Relaxed structures: BaLuP2O8

Hydrostatic pressure was applied to BaLuP2O8. The atoms and the lattice relaxed at each pressure.

BaLuP2O8 (P-3m1), relaxed in r2SCAN+SOC:
{"group": "P-3m1", "cell": {"a": 5.355, "c": 7.556}, "sites": [["Ba", "1a", 0, 0, 0], ["Lu", "1b", 0, 0, 0.5], ["O", "2d", "1/3", "2/3", 0.043], ["O", "6i", 0.1774, 0.3548, 0.313], ["P", "2d", "1/3", "2/3", 0.2454]]}

BaLuP2O8 (P-3m1), relaxed in HSE12s+SOC:
{"group": "P-3m1", "cell": {"a": 5.353, "c": 7.584}, "sites": [["Ba", "1a", 0, 0, 0], ["Lu", "1b", 0, 0, 0.5], ["O", "2d", "1/3", "2/3", 0.0467], ["O", "6i", 0.178, 0.3561, 0.3119], ["P", "2d", "1/3", "2/3", 0.2482]]}

BaLuP2O8 (P-3m1), at 2 GPa, relaxed in r2SCAN:
{"group": "P-3m1", "cell": {"a": 5.32, "c": 7.454}, "sites": [["Ba", "1a", 0, 0, 0], ["Lu", "1b", 0, 0, 0.5], ["O", "2d", "1/3", "2/3", 0.0357], ["O", "6i", 0.177, 0.354, 0.3099], ["P", "2d", "1/3", "2/3", 0.2407]]}

BaLuP2O8 (P-3m1), at 2 GPa, relaxed in PBEsol:
{"group": "P-3m1", "cell": {"a": 5.306, "c": 7.413}, "sites": [["Ba", "1a", 0, 0, 0], ["Lu", "1b", 0, 0, 0.5], ["O", "2d", "1/3", "2/3", 0.0309], ["O", "6i", 0.1758, 0.3517, 0.3081], ["P", "2d", "1/3", "2/3", 0.2379]]}

BaLuP2O8 (P-3m1), at 2 GPa, relaxed in r2SCAN+SOC:
{"group": "P-3m1", "cell": {"a": 5.319, "c": 7.444}, "sites": [["Ba", "1a", 0, 0, 0], ["Lu", "1b", 0, 0, 0.5], ["O", "2d", "1/3", "2/3", 0.0361], ["O", "6i", 0.1769, 0.3538, 0.3105], ["P", "2d", "1/3", "2/3", 0.2413]]}

BaLuP2O8 (P-3m1), at 2 GPa, relaxed in HSE06:
{"group": "P-3m1", "cell": {"a": 5.324, "c": 7.519}, "sites": [["Ba", "1a", 0, 0, 0], ["Lu", "1b", 0, 0, 0.5], ["O", "2d", "1/3", "2/3", 0.0389], ["O", "6i", 0.1772, 0.3545, 0.3097], ["P", "2d", "1/3", "2/3", 0.2418]]}

BaLuP2O8 (P-3m1), at 2 GPa, relaxed in HSE12s+SOC:
{"group": "P-3m1", "cell": {"a": 5.316, "c": 7.473}, "sites": [["Ba", "1a", 0, 0, 0], ["Lu", "1b", 0, 0, 0.5], ["O", "2d", "1/3", "2/3", 0.0397], ["O", "6i", 0.1775, 0.355, 0.3092], ["P", "2d", "1/3", "2/3", 0.2439]]}

BaLuP2O8 (P-3m1), at 4 GPa, relaxed in r2SCAN:
{"group": "P-3m1", "cell": {"a": 5.288, "c": 7.364}, "sites": [["Ba", "1a", 0, 0, 0], ["Lu", "1b", 0, 0, 0.5], ["O", "2d", "1/3", "2/3", 0.03], ["O", "6i", 0.1766, 0.3531, 0.3079], ["P", "2d", "1/3", "2/3", 0.2373]]}

BaLuP2O8 (P-3m1), at 4 GPa, relaxed in PBEsol:
{"group": "P-3m1", "cell": {"a": 5.272, "c": 7.324}, "sites": [["Ba", "1a", 0, 0, 0], ["Lu", "1b", 0, 0, 0.5], ["O", "2d", "1/3", "2/3", 0.025], ["O", "6i", 0.1754, 0.3509, 0.3061], ["P", "2d", "1/3", "2/3", 0.2343]]}

BaLuP2O8 (P-3m1), at 4 GPa, relaxed in r2SCAN+SOC:
{"group": "P-3m1", "cell": {"a": 5.287, "c": 7.353}, "sites": [["Ba", "1a", 0, 0, 0], ["Lu", "1b", 0, 0, 0.5], ["O", "2d", "1/3", "2/3", 0.0303], ["O", "6i", 0.1765, 0.353, 0.3086], ["P", "2d", "1/3", "2/3", 0.2378]]}

BaLuP2O8 (P-3m1), at 4 GPa, relaxed in HSE06:
{"group": "P-3m1", "cell": {"a": 5.29, "c": 7.423}, "sites": [["Ba", "1a", 0, 0, 0], ["Lu", "1b", 0, 0, 0.5], ["O", "2d", "1/3", "2/3", 0.0327], ["O", "6i", 0.1768, 0.3535, 0.3074], ["P", "2d", "1/3", "2/3", 0.238]]}

BaLuP2O8 (P-3m1), at 4 GPa, relaxed in HSE12s+SOC:
{"group": "P-3m1", "cell": {"a": 5.281, "c": 7.387}, "sites": [["Ba", "1a", 0, 0, 0], ["Lu", "1b", 0, 0, 0.5], ["O", "2d", "1/3", "2/3", 0.0339], ["O", "6i", 0.177, 0.354, 0.3071], ["P", "2d", "1/3", "2/3", 0.2402]]}

BaLuP2O8 (P-3m1), at 8 GPa, relaxed in r2SCAN:
{"group": "P-3m1", "cell": {"a": 5.231, "c": 7.219}, "sites": [["Ba", "1a", 0, 0, 0], ["Lu", "1b", 0, 0, 0.5], ["O", "2d", "1/3", "2/3", 0.0206], ["O", "6i", 0.1759, 0.3519, 0.305], ["P", "2d", "1/3", "2/3", 0.2316]]}

BaLuP2O8 (P-3m1), at 8 GPa, relaxed in PBEsol:
{"group": "P-3m1", "cell": {"a": 5.213, "c": 7.183}, "sites": [["Ba", "1a", 0, 0, 0], ["Lu", "1b", 0, 0, 0.5], ["O", "2d", "1/3", "2/3", 0.0154], ["O", "6i", 0.1748, 0.3496, 0.3031], ["P", "2d", "1/3", "2/3", 0.2283]]}

BaLuP2O8 (P-3m1), at 8 GPa, relaxed in r2SCAN+SOC:
{"group": "P-3m1", "cell": {"a": 5.23, "c": 7.206}, "sites": [["Ba", "1a", 0, 0, 0], ["Lu", "1b", 0, 0, 0.5], ["O", "2d", "1/3", "2/3", 0.0209], ["O", "6i", 0.1759, 0.3518, 0.3057], ["P", "2d", "1/3", "2/3", 0.2322]]}

BaLuP2O8 (P-3m1), at 8 GPa, relaxed in HSE06:
{"group": "P-3m1", "cell": {"a": 5.229, "c": 7.273}, "sites": [["Ba", "1a", 0, 0, 0], ["Lu", "1b", 0, 0, 0.5], ["O", "2d", "1/3", "2/3", 0.0227], ["O", "6i", 0.176, 0.3521, 0.3039], ["P", "2d", "1/3", "2/3", 0.2318]]}

BaLuP2O8 (P-3m1), at 8 GPa, relaxed in HSE12s+SOC:
{"group": "P-3m1", "cell": {"a": 5.215, "c": 7.258}, "sites": [["Ba", "1a", 0, 0, 0], ["Lu", "1b", 0, 0, 0.5], ["O", "2d", "1/3", "2/3", 0.0243], ["O", "6i", 0.1762, 0.3524, 0.3038], ["P", "2d", "1/3", "2/3", 0.2333]]}
